Relaxed structures: Pd5Au4Bi

Films of Pd5Au4Bi with (110) faces were cut to different thicknesses. Each has the bulk's composition, and bare surfaces. The in-plane lattice was held at the bulk's, and all atoms relaxed.

Pd5Au4Bi (P4/mmm), relaxed in PBEsol:
{"group": "P4/mmm", "cell": {"a": 3.352, "c": 14.795}, "sites": [["Au", "2h", 0.5, 0.5, 0.0965], ["Au", "2h", 0.5, 0.5, 0.2895], ["Bi", "1d", 0.5, 0.5, 0.5], ["Pd", "1a", 0, 0, 0], ["Pd", "2g", 0, 0, 0.1943], ["Pd", "2g", 0, 0, 0.391]]}

The (110) surface of Pd5Au4Bi (P4/mmm), 4.7 Å film, relaxed in r2SCAN:
20
Lattice="14.9079 0 0 0 4.7917 0 0 0 15.3701" pbc="T T F"
Bi 7.454 0 6.151
Au 1.429 0 6.436
Au 4.281 0 6.422
Au 10.627 0 6.422
Au 13.479 0 6.436
Pd 0 2.396 6.57
Pd 2.901 2.396 6.588
Pd 12.007 2.396 6.588
Pd 5.989 2.396 6.818
Pd 8.918 2.396 6.818
Pd 5.989 0 8.552
Pd 8.918 0 8.552
Pd 0 0 8.8
Pd 2.901 0 8.782
Pd 12.007 0 8.782
Au 1.429 2.396 8.934
Au 4.281 2.396 8.948
Au 10.627 2.396 8.948
Au 13.479 2.396 8.934
Bi 7.454 2.396 9.22

The (110) surface of Pd5Au4Bi (P4/mmm), 4.7 Å film, relaxed in PBEsol:
20
Lattice="14.796 0 0 0 4.7406 0 0 0 15.3701" pbc="T T F"
Bi 7.398 0 6.161
Au 1.42 0 6.448
Au 4.254 0 6.436
Au 10.542 0 6.436
Au 13.376 0 6.448
Pd 0 2.37 6.584
Pd 2.877 2.37 6.6
Pd 11.919 2.37 6.6
Pd 5.93 2.37 6.81
Pd 8.866 2.37 6.81
Pd 5.93 0 8.56
Pd 8.866 0 8.56
Pd 0 0 8.786
Pd 2.877 0 8.77
Pd 11.919 0 8.77
Au 1.42 2.37 8.922
Au 4.254 2.37 8.934
Au 10.542 2.37 8.934
Au 13.376 2.37 8.922
Bi 7.398 2.37 9.209

The (110) surface of Pd5Au4Bi (P4/mmm), 7.1 Å film, relaxed in r2SCAN (doubtful: the cells may differ in a second way, such as a distortion that only some of them made, so their differences needn't come from the stated change):
30
Lattice="14.9079 0 0 0 4.7917 0 0 0 17.7402" pbc="T T F"
Bi 7.454 0 6.27
Au 1.449 0 6.506
Au 4.345 0 6.534
Au 10.563 0 6.534
Au 13.459 0 6.506
Pd 0 2.396 6.533
Pd 5.885 2.396 6.502
Pd 9.023 2.396 6.502
Pd 2.926 2.396 6.555
Pd 11.981 2.396 6.555
Pd 0 0 8.87
Pd 2.924 0 8.87
Pd 5.974 0 8.87
Pd 8.934 0 8.87
Pd 11.984 0 8.87
Au 1.445 2.396 8.87
Au 4.369 2.396 8.87
Bi 7.454 2.396 8.87
Au 10.539 2.396 8.87
Au 13.463 2.396 8.87
Au 1.449 0 11.234
Au 4.345 0 11.206
Au 10.563 0 11.206
Au 13.459 0 11.234
Pd 0 2.396 11.207
Pd 2.926 2.396 11.186
Pd 5.885 2.396 11.238
Pd 9.023 2.396 11.238
Pd 11.981 2.396 11.186
Bi 7.454 0 11.47

The (110) surface of Pd5Au4Bi (P4/mmm), 7.1 Å film, relaxed in PBEsol (doubtful: the cells may differ in a second way, such as a distortion that only some of them made, so their differences needn't come from the stated change):
30
Lattice="14.796 0 0 0 4.7406 0 0 0 17.7402" pbc="T T F"
Bi 7.398 0 6.3
Au 1.435 0 6.531
Au 13.361 0 6.531
Pd 5.825 2.37 6.522
Pd 8.971 2.37 6.522
Au 4.308 0 6.555
Au 10.488 0 6.555
Pd 0 2.37 6.554
Pd 2.899 2.37 6.575
Pd 11.897 2.37 6.575
Pd 0 0 8.87
Pd 2.899 0 8.87
Pd 5.915 0 8.87
Pd 8.881 0 8.87
Pd 11.897 0 8.87
Au 1.434 2.37 8.87
Au 4.333 2.37 8.87
Bi 7.398 2.37 8.87
Au 10.462 2.37 8.87
Au 13.362 2.37 8.87
Au 1.435 0 11.209
Au 4.308 0 11.185
Au 10.488 0 11.185
Au 13.361 0 11.209
Pd 0 2.37 11.186
Pd 2.899 2.37 11.166
Pd 5.825 2.37 11.218
Pd 8.971 2.37 11.218
Pd 11.897 2.37 11.166
Bi 7.398 0 11.44

The (110) surface of Pd5Au4Bi (P4/mmm), 9.5 Å film, relaxed in r2SCAN:
40
Lattice="14.9079 0 0 0 4.7917 0 0 0 20.1103" pbc="T T F"
Bi 7.454 0 6.049
Au 1.439 0 6.442
Au 4.288 0 6.364
Au 10.62 0 6.364
Au 13.469 0 6.442
Pd 5.889 2.396 6.592
Pd 9.019 2.396 6.592
Pd 0 2.396 6.668
Pd 2.939 2.396 6.696
Pd 11.969 2.396 6.696
Pd 5.969 0 8.549
Pd 8.939 0 8.549
Pd 0 0 8.784
Pd 2.959 0 8.759
Pd 11.949 0 8.759
Bi 7.454 2.396 8.873
Au 1.47 2.396 9.008
Au 4.423 2.396 9.049
Au 10.484 2.396 9.049
Au 13.438 2.396 9.008
Au 1.47 0 11.102
Au 4.423 0 11.062
Au 10.484 0 11.062
Au 13.438 0 11.102
Bi 7.454 0 11.237
Pd 0 2.396 11.327
Pd 2.959 2.396 11.351
Pd 11.949 2.396 11.351
Pd 5.969 2.396 11.562
Pd 8.939 2.396 11.562
Pd 0 0 13.443
Pd 2.939 0 13.414
Pd 11.969 0 13.414
Pd 5.889 0 13.518
Pd 9.019 0 13.518
Au 1.439 2.396 13.668
Au 4.288 2.396 13.746
Au 10.62 2.396 13.746
Au 13.469 2.396 13.668
Bi 7.454 2.396 14.062

The (110) surface of Pd5Au4Bi (P4/mmm), 9.5 Å film, relaxed in PBEsol:
40
Lattice="14.796 0 0 0 4.7406 0 0 0 20.1103" pbc="T T F"
Bi 7.398 0 6.09
Au 4.257 0 6.393
Au 10.539 0 6.393
Au 1.427 0 6.458
Au 13.369 0 6.458
Pd 5.82 2.37 6.635
Pd 8.976 2.37 6.635
Pd 0 2.37 6.711
Pd 2.908 2.37 6.738
Pd 11.888 2.37 6.738
Pd 5.909 0 8.576
Pd 8.887 0 8.576
Pd 0 0 8.775
Pd 2.927 0 8.752
Pd 11.869 0 8.752
Bi 7.398 2.37 8.897
Au 1.456 2.37 9.035
Au 13.34 2.37 9.035
Au 4.382 2.37 9.071
Au 10.414 2.37 9.071
Au 4.382 0 11.039
Au 10.414 0 11.039
Au 1.456 0 11.075
Au 13.34 0 11.075
Bi 7.398 0 11.214
Pd 0 2.37 11.335
Pd 2.927 2.37 11.358
Pd 11.869 2.37 11.358
Pd 5.909 2.37 11.534
Pd 8.887 2.37 11.534
Pd 0 0 13.4
Pd 2.908 0 13.372
Pd 11.888 0 13.372
Pd 5.82 0 13.475
Pd 8.976 0 13.475
Au 1.427 2.37 13.653
Au 4.257 2.37 13.718
Au 10.539 2.37 13.718
Au 13.369 2.37 13.653
Bi 7.398 2.37 14.02
